Computed properties of Rb2KInI4 (P2/m)

Rb2KInI4 was derived from Rb2NaInI4 (P2/m) by replacing Na by K.

How was it computed?
Structure relaxed by r2SCAN in our DFT code. Also run on that structure: the hybrid HSE06 (VASP). Relaxed separately: PBEsol (our DFT code).

Computing times, on virtual CPUs of a shared AMD EPYC server
Method | k-points | One run
r2SCAN (our DFT code) | 3×5×3 | 56 s on 1 CPU
PBEsol (our DFT code) | 3×5×3 | 28 s on 1 CPU
SCAN (GPAW) | 3×5×3 | not given
HSE06 (VASP) | 2×3×2 | not given
One run is the wall time to compute the 8-atom cell from scratch, at fixed geometry with those k-points, plus any analysis of its bands, orbitals and charges, which differs between methods.

Spin-orbit coupling is left out of the properties listed below, though the crystal holds I. The formation energy's elemental references include the I2 molecule.

Where are the atoms?
The crystal is monoclinic (P2/m). Its primitive cell in POSCAR format:
Rb2KInI4
1.0
0 -2.9211 8.347
5.1077 0 0
0 8.8602 -0.0227
K Rb In I
1 2 1 4
Direct
0.5 0.5 0
0 0 0
0 0.5 0.5
0.5 0 0.5
0.2629 0 0.7533
0.7371 0 0.2467
0.263 0.5 0.255
0.737 0.5 0.745

Rb has 6 I at 3.67 to 3.68 Å; K has 6 I at 3.56 Å; In has 6 I at 3.54 to 3.55 Å.

What does the calculation predict?
Property | r2SCAN | HSE06 | PBEsol
Band gap (eV) | 3.30 | 3.68 | 2.77
Formation energy (eV/atom) | −1.531 | n/a | −1.359
Volume per atom (Å³) | 47.18 | n/a | 44.88
Bulk modulus (GPa) | n/a | n/a | 13
Mean electronic permittivity | 3.26 | n/a | 3.60
Shear modulus (GPa) | n/a | n/a | 6
Debye temperature from elasticity (K) | n/a | n/a | 114
Highest TO phonon at Γ (cm⁻¹) | 109 | n/a | 110

In r2SCAN the gap is nearly direct; the valence edge is mainly I p and In s; the conduction edge is mainly In p.

What is known of its stability?
At 0 K, r2SCAN finds a vibration that is very soft or unstable.